Relaxed structures: Pb2GeBr6

One point defect at a time was put into Pb2GeBr6: Pb-on-Br antisite; Pb vacancy; Ar interstitial. The perfect cell has 27 atoms. Its lattice was held, and the atoms relaxed.

Pb2GeBr6 (P-31m), relaxed in rVV10:
{"group": "P-31m", "cell": {"a": 7.472, "c": 6.28}, "sites": [["Br", "6k", 0, 0.3132, 0.2679], ["Ge", "1a", 0, 0, 0], ["Pb", "2c", "1/3", "2/3", 0]]}

Pb2GeBr6 (P-31m), relaxed in r2SCAN+rVV10+SOC:
{"group": "P-31m", "cell": {"a": 7.35, "c": 6.377}, "sites": [["Br", "6k", 0, 0.3118, 0.7395], ["Ge", "1a", 0, 0, 0], ["Pb", "2c", "1/3", "2/3", 0]]}

A neutral Pb-on-Br antisite in Pb2GeBr6 (P-31m), 27-atom cell, relaxed in r2SCAN+rVV10:
27
Lattice="3.6851 6.3827 -6.3667 3.6851 -6.3827 -6.3667 -7.3702 0 -6.3667" pbc="T T T"
Ge -0.042 0 -18.852
Pb 2.239 0 -16.64
Br 1.091 -2.309 -14.648
Br 5.045 0 -14.587
Br 1.091 2.309 -14.648
Br -2.552 -4.325 -14.276
Br -2.488 0 -14.267
Br -2.552 4.325 -14.276
Ge -0.005 0 -12.691
Pb -3.666 -2.167 -12.601
Pb -3.666 2.167 -12.601
Br 2.341 0 -11.286
Br -0.915 -1.833 -11.09
Br -0.915 1.833 -11.09
Br 1.429 -2.034 -8.074
Br -2.476 0 -8.065
Br 1.429 2.034 -8.074
Pb -0.048 -4.214 -6.659
Pb -0.048 4.214 -6.659
Pb -3.723 -1.985 -6.297
Ge 0.073 0 -6.32
Pb -3.723 1.985 -6.297
Br -1.005 -1.968 -4.818
Br -1.005 1.968 -4.818
Br 2.296 -4.491 -4.738
Br 2.129 0 -4.658
Br 2.296 4.491 -4.738

A neutral Pb-on-Br antisite in Pb2GeBr6 (P-31m), 27-atom cell, relaxed in rVV10:
27
Lattice="3.7359 6.4707 -6.2805 3.7359 -6.4707 -6.2805 -7.4718 0 -6.2805" pbc="T T T"
Ge 0.049 0 -18.73
Pb 2.316 0 -16.348
Br 1.093 -2.269 -14.394
Br 5.107 0 -14.397
Br 1.093 2.269 -14.394
Br -2.417 0 -14.279
Br -2.521 -4.506 -14.152
Br -2.521 4.506 -14.152
Ge -0.072 0 -12.605
Pb -0.008 -4.416 -12.409
Pb -0.008 4.416 -12.409
Br 2.336 0 -11.042
Br -1.108 -1.892 -10.933
Br -1.108 1.892 -10.933
Br 1.25 -2.004 -8.041
Br 1.25 2.004 -8.041
Br -2.349 0 -7.898
Pb -0.028 -4.287 -6.437
Pb -0.028 4.287 -6.437
Pb 3.723 -2.176 -6.296
Ge 0.042 0 -6.288
Pb 3.723 2.176 -6.296
Br 2.414 -4.413 -4.645
Br -1.032 -2.05 -4.628
Br 2.37 0 -4.604
Br -1.032 2.05 -4.628
Br 2.414 4.413 -4.645

A neutral Pb-on-Br antisite in Pb2GeBr6 (P-31m), 27-atom cell, relaxed in r2SCAN+rVV10+SOC:
27
Lattice="3.6751 6.3654 -6.3771 3.6751 -6.3654 -6.3771 -7.3502 0 -6.3771" pbc="T T T"
Ge -0.088 0 -18.851
Pb 2.206 0 -16.714
Br 1.083 -2.308 -14.685
Br 1.083 2.308 -14.685
Br 5.058 0 -14.579
Br -2.562 -4.287 -14.308
Br -2.492 0 -14.282
Br -2.562 4.287 -14.308
Ge 0.024 0 -12.682
Pb -3.643 -2.158 -12.618
Pb -3.643 2.158 -12.618
Br 2.35 0 -11.297
Br 5.95 -1.872 -11.115
Br -0.883 -1.833 -11.098
Br -0.883 1.833 -11.098
Br 5.95 1.872 -11.115
Br 1.449 -2.035 -8.083
Br -2.468 0 -8.114
Br 1.449 2.035 -8.083
Pb -0.055 -4.193 -6.692
Pb -0.055 4.193 -6.692
Pb -3.719 -1.964 -6.335
Ge 0.076 0 -6.298
Pb -3.719 1.964 -6.335
Br -1.006 -1.963 -4.82
Br -1.006 1.963 -4.82
Br 2.107 0 -4.643

A neutral Pb vacancy in Pb2GeBr6 (P-31m), 27-atom cell, relaxed in r2SCAN+rVV10:
{"group": "R32", "cell": {"a": 12.765, "c": 19.1}, "sites": [["Br", "18f", 0.0876, 0.8511, 0.9169], ["Br", "18f", 0.0952, 0.8706, 0.5854], ["Br", "18f", 0.0957, 0.5446, 0.9103], ["Ge", "9d", 0, 0.6765, 0], ["Pb", "6c", 0, 0, 0.3185], ["Pb", "9d", 0, 0.3225, 0]]}

A neutral Pb vacancy in Pb2GeBr6 (P-31m), 27-atom cell, relaxed in rVV10:
{"group": "R32", "cell": {"a": 12.941, "c": 18.841}, "sites": [["Br", "18f", 0.0903, 0.859, 0.4146], ["Br", "18f", 0.0987, 0.871, 0.0804], ["Br", "18f", 0.0998, 0.5503, 0.4094], ["Ge", "9e", 0, 0.6793, 0.5], ["Pb", "6c", 0, 0, 0.1765], ["Pb", "9e", 0, 0.3227, 0.5]]}

A neutral Pb vacancy in Pb2GeBr6 (P-31m), 27-atom cell, relaxed in r2SCAN+rVV10+SOC:
{"group": "R32", "cell": {"a": 12.731, "c": 19.131}, "sites": [["Br", "18f", 0.0862, 0.8495, 0.4166], ["Br", "18f", 0.0934, 0.5413, 0.4087], ["Br", "18f", 0.0937, 0.8723, 0.0864], ["Ge", "9e", 0, 0.6754, 0.5], ["Pb", "6c", 0, 0, 0.1849], ["Pb", "9e", 0, 0.3224, 0.5]]}

A neutral Ar interstitial in Pb2GeBr6 (P-31m), 27-atom cell, relaxed in r2SCAN+rVV10:
{"group": "R32", "cell": {"a": 12.765, "c": 19.1}, "sites": [["Ar", "3a", 0, 0, 0], ["Br", "18f", 0.0793, 0.5498, 0.7461], ["Br", "18f", 0.0975, 0.8817, 0.7479], ["Br", "18f", 0.1042, 0.5617, 0.0805], ["Ge", "9e", 0, 0.6784, 0.5], ["Pb", "3b", 0, 0, 0.5], ["Pb", "6c", 0, 0, 0.1649], ["Pb", "9e", 0, 0.3385, 0.5]]}

A neutral Ar interstitial in Pb2GeBr6 (P-31m), 27-atom cell, relaxed in rVV10:
{"group": "R32", "cell": {"a": 12.941, "c": 18.841}, "sites": [["Ar", "3b", 0, 0, 0.5], ["Br", "18f", 0.0817, 0.5511, 0.2445], ["Br", "18f", 0.0984, 0.8787, 0.2455], ["Br", "18f", 0.1054, 0.5603, 0.5769], ["Ge", "9d", 0, 0.6762, 0], ["Pb", "3a", 0, 0, 0], ["Pb", "6c", 0, 0, 0.3325], ["Pb", "9d", 0, 0.3357, 0]]}

A neutral Ar interstitial in Pb2GeBr6 (P-31m), 27-atom cell, relaxed in r2SCAN+rVV10+SOC:
{"group": "R32", "cell": {"a": 12.731, "c": 19.131}, "sites": [["Ar", "3b", 0, 0, 0.5], ["Br", "18f", 0.0778, 0.5488, 0.2457], ["Br", "18f", 0.0967, 0.8819, 0.2475], ["Br", "18f", 0.1041, 0.5612, 0.5804], ["Ge", "9d", 0, 0.6791, 0], ["Pb", "3a", 0, 0, 0], ["Pb", "6c", 0, 0, 0.3347], ["Pb", "9d", 0, 0.3391, 0]]}
